Relaxed structures: RhCo3N

One point defect at a time was put into RhCo3N: N vacancy; Co-on-Rh antisite. The perfect cell has 40 atoms. Its lattice was held, and the atoms relaxed.

A neutral N vacancy in RhCo3N (Pm-3m), 40-atom cell, spin-polarized, relaxed in r2SCAN:
{"group": "Pm-3m", "cell": {"a": 7.524}, "sites": [["Co", "6e", 0, 0, 0.236], ["Co", "6f", 0.2499, 0.5, 0.5], ["Co", "12h", 0, 0.2493, 0.5], ["N", "1b", 0.5, 0.5, 0.5], ["N", "3c", 0, 0.5, 0.5], ["N", "3d", 0, 0, 0.5], ["Rh", "8g", 0.2464, 0.2464, 0.2464]]}

A neutral N vacancy in RhCo3N (Pm-3m), 40-atom cell, spin-polarized, relaxed in PBEsol:
{"group": "Pm-3m", "cell": {"a": 7.461}, "sites": [["Co", "6e", 0, 0, 0.2378], ["Co", "6f", 0.2493, 0.5, 0.5], ["Co", "12h", 0, 0.2488, 0.5], ["N", "1b", 0.5, 0.5, 0.5], ["N", "3c", 0, 0.5, 0.5], ["N", "3d", 0, 0, 0.5], ["Rh", "8g", 0.2468, 0.2468, 0.2468]]}

A neutral Co-on-Rh antisite in RhCo3N (Pm-3m), 40-atom cell, spin-polarized, relaxed in r2SCAN:
{"group": "Pm-3m", "cell": {"a": 7.524}, "sites": [["Co", "1a", 0, 0, 0], ["Co", "12i", 0, 0.2445, 0.2445], ["Co", "12j", 0.2506, 0.2506, 0.5], ["N", "8g", 0.2501, 0.2501, 0.2501], ["Rh", "1b", 0.5, 0.5, 0.5], ["Rh", "3c", 0, 0.5, 0.5], ["Rh", "3d", 0, 0, 0.5]]}

A neutral Co-on-Rh antisite in RhCo3N (Pm-3m), 40-atom cell, spin-polarized, relaxed in PBEsol:
{"group": "Pm-3m", "cell": {"a": 7.461}, "sites": [["Co", "1a", 0, 0, 0], ["Co", "12i", 0, 0.2441, 0.2441], ["Co", "12j", 0.2505, 0.2505, 0.5], ["N", "8g", 0.2501, 0.2501, 0.2501], ["Rh", "1b", 0.5, 0.5, 0.5], ["Rh", "3c", 0, 0.5, 0.5], ["Rh", "3d", 0, 0, 0.5]]}
